Relaxed structures: Zr2GeSiO8

A uniaxial stress strained Zr2GeSiO8 along [11-20]. Positive strain is tensile. Indices refer to the conventional cell of the ordered crystal (P3). The atoms and the rest of the lattice relaxed, so that the only stress is the imposed one.

Zr2GeSiO8 (P3), -1.5% uniaxial strain along [11-20], relaxed in PBEsol (VASP):
12
Lattice="2.8866 0.0014 5.099 2.8866 -0.0023 -5.0989 -0.0015 9.7129 0.0035" pbc="T T T"
O 1.576 4.874 0.453
O 1.559 0.077 0.931
O 4.204 0.081 0.928
O 4.62 4.857 1.148
Si 2.882 0.624 1.71
O 2.879 2.252 1.714
Zr 2.886 4.199 1.716
O 2.884 0.078 3.246
O 2.497 4.864 3.502
Ge 2.889 5.462 5.091
O 2.876 7.202 5.086
Zr 2.88 9.143 5.086

Zr2GeSiO8 (P3), -0.75% uniaxial strain along [11-20], relaxed in PBEsol (VASP):
12
Lattice="2.9086 0.0003 5.0879 2.9085 -0.0008 -5.0879 -0.0009 9.6943 0.0011" pbc="T T T"
O 1.569 4.86 0.468
O 1.579 0.074 0.925
O 4.236 0.077 0.924
O 4.639 4.854 1.132
Si 2.907 0.617 1.7
O 2.905 2.246 1.703
Zr 2.907 4.193 1.705
O 2.908 0.075 3.238
O 2.529 4.855 3.492
Ge 2.909 5.451 5.084
O 2.904 7.192 5.08
Zr 2.906 9.131 5.08

Zr2GeSiO8 (P3), +0.75% uniaxial strain along [11-20], relaxed in PBEsol (VASP):
12
Lattice="2.9525 -0.0002 5.0636 2.9525 0.0009 -5.0636 0.0012 9.6553 -0.0011" pbc="T T T"
Ge 2.952 5.431 -5.06
O 2.957 7.172 -5.055
Zr 2.956 9.109 -5.055
O 1.561 4.834 0.492
O 1.614 0.07 0.92
O 4.294 0.068 0.919
O 4.685 4.84 1.096
Si 2.954 0.604 1.684
O 2.956 2.234 1.682
Zr 2.953 4.18 1.678
O 2.954 0.071 3.227
O 2.6 4.842 3.466

Zr2GeSiO8 (P3), +1.5% uniaxial strain along [11-20], relaxed in PBEsol (VASP):
12
Lattice="2.9745 -0.0004 5.0515 2.9745 0.0017 -5.0515 0.002 9.6352 -0.002" pbc="T T T"
Ge 2.973 5.421 -5.044
O 2.984 7.162 -5.034
Zr 2.981 9.097 -5.034
O 1.556 4.82 0.507
O 1.632 0.067 0.916
O 4.324 0.064 0.916
O 4.706 4.832 1.077
Si 2.978 0.598 1.676
O 2.981 2.228 1.671
Zr 2.975 4.173 1.665
O 2.978 0.068 3.221
O 2.637 4.834 3.454

Zr2GeSiO8 (P3), +1.5% uniaxial strain along [11-20], other dimensions held, relaxed in PBEsol (VASP):
12
Lattice="2.9745 0 5.0759 2.9745 0 -5.0759 0 9.675 0" pbc="T T T"
Ge 2.972 5.451 -5.069
O 2.979 7.195 -5.061
Zr 2.978 9.134 -5.061
O 1.535 4.846 0.557
O 1.63 0.064 0.923
O 4.324 0.064 0.92
O 4.679 4.855 1.04
Si 2.978 0.596 1.686
O 2.978 2.229 1.682
Zr 2.973 4.18 1.678
O 2.979 0.066 3.235
O 2.688 4.857 3.471
